Tetragonal BaMn2Ga2O6 from first principles

The starting structure is that of SrCu2B2O6 (I-42m), with Cu replaced by Mn, Sr replaced by Ba, and B replaced by Ga.

Method
VASP relaxed the atoms and the lattice in PBE+U, with PBE PAW potentials (O, Mn_pv, Ga_d, Ba_sv_GW), a 520 eV cutoff, Gaussian smearing of 0.05 eV, U = 3.9 eV on Mn d and 4×4×4 k-points along the computed cell's own vectors. r2SCAN was run once at that geometry, with no U, from the same starting spins. The spins are collinear and spin–orbit coupling is left out, so no moment has an orbital part. An atom's moment is the part within a sphere round it, so the atoms' moments needn't add up to the cell's. In a test, such moments on V to Ni lay typically 0.2 to 0.4 μB from measured ordered moments. In a test, a search of spin orders like the one below ended with antiparallel spins for three in four known antiferromagnets, and with parallel ones for seven in eight ferromagnets.

Computing times, on virtual CPUs of a shared server
Method | k-points | Work | Runs | Total CPU time
PBE+U (VASP) | 4×4×4 | 1 cell of 22 atoms, relaxed | 6 | 4 h
r2SCAN (VASP) | 4×4×4 | 1 cell of 22 atoms, fixed geometry | 1 | 1.8 h
A total includes any relaxation, mostly from another method's geometry, and further runs for band edges, spin states, other properties or references, whose cells and meshes can differ.

The PBE+U formation energy is against the pure elements, each relaxed by the same method but with no U on Mn. It includes the fitted corrections of Wang et al. (2021) that the Materials Project uses: −0.687 eV for each O and −1.668 eV for each Mn. In a test on known compounds, such values lay typically 0.05 eV per atom from measured enthalpies, and over 0.18 in one case of ten. It doesn't show whether the crystal is stable against other compounds.

Structure
The crystal is tetragonal (I-42m). Its 22-atom cell in JSON:
{"lattice_angstrom": [[-5.1475, 5.1475, 3.7263], [5.1475, -5.1475, 3.7263], [5.1475, 5.1475, -3.7263]], "species": ["O", "O", "O", "O", "O", "O", "O", "O", "O", "O", "O", "O", "Mn", "Mn", "Mn", "Mn", "Ga", "Ga", "Ga", "Ga", "Ba", "Ba"], "fractional": [[0.9781, 0.1746, 0.5592], [0.5811, 0.0219, 0.1966], [0.3845, 0.8254, 0.8034], [0.1746, 0.9781, 0.5592], [0.0219, 0.5811, 0.1966], [0.4189, 0.6155, 0.4408], [0.5556, 0.5556, 0.8097], [0.2541, 0.4444, 0.0], [0.4444, 0.2541, 0.0], [0.7459, 0.7459, 0.1903], [0.6155, 0.4189, 0.4408], [0.8254, 0.3845, 0.8034], [0.2426, 0.2426, 0.7739], [0.5312, 0.7574, 0.0], [0.7574, 0.5312, 0.0], [0.4688, 0.4688, 0.2261], [0.0452, 0.4614, 0.0], [0.9548, 0.9548, 0.4162], [0.4614, 0.0452, 0.0], [0.5386, 0.5386, 0.5838], [0.5, 0.0, 0.5], [0.0, 0.5, 0.5]]}

Spin moments in μB, in the same order of atoms:
PBE+U: 0.02 −0.02 −0.02 0.02 −0.02 0.02 0.00 0.00 0.00 0.00 0.02 −0.02 4.59 −4.59 −4.59 4.59 0.01 −0.01 0.01 −0.01 0.00 0.00
r2SCAN: 0.04 −0.04 −0.04 0.04 −0.04 0.04 −0.01 0.01 0.01 −0.01 0.04 −0.04 4.49 −4.49 −4.49 4.49 0.01 −0.01 0.01 −0.01 0.00 0.00

Results
Net spin moment of the 22-atom cell: PBE+U gives 0.00 μB, r2SCAN gives 0.00 μB
Formation energy: PBE+U gives −2.144 eV/atom
Volume: PBE+U gives 17.95 Å³ per atom

In PBE+U the state given has antiparallel spins that cancel, and a gap at the computed k-points. Its spins started with sizes of 5 μB on Mn. The crystal was first relaxed from a start with parallel spins, and two other patterns of signs were then tried at that geometry. The lower lay 17 meV per atom of Mn below the first state, so it was relaxed in its turn and is the one given. The first had parallel spins, with a net moment of 20.00 μB for this cell. An order that wasn't tried may lie lower. The relaxation kept the symmetry of the atoms and their starting spins. Any distortions of under 0.02 Å were then averaged out.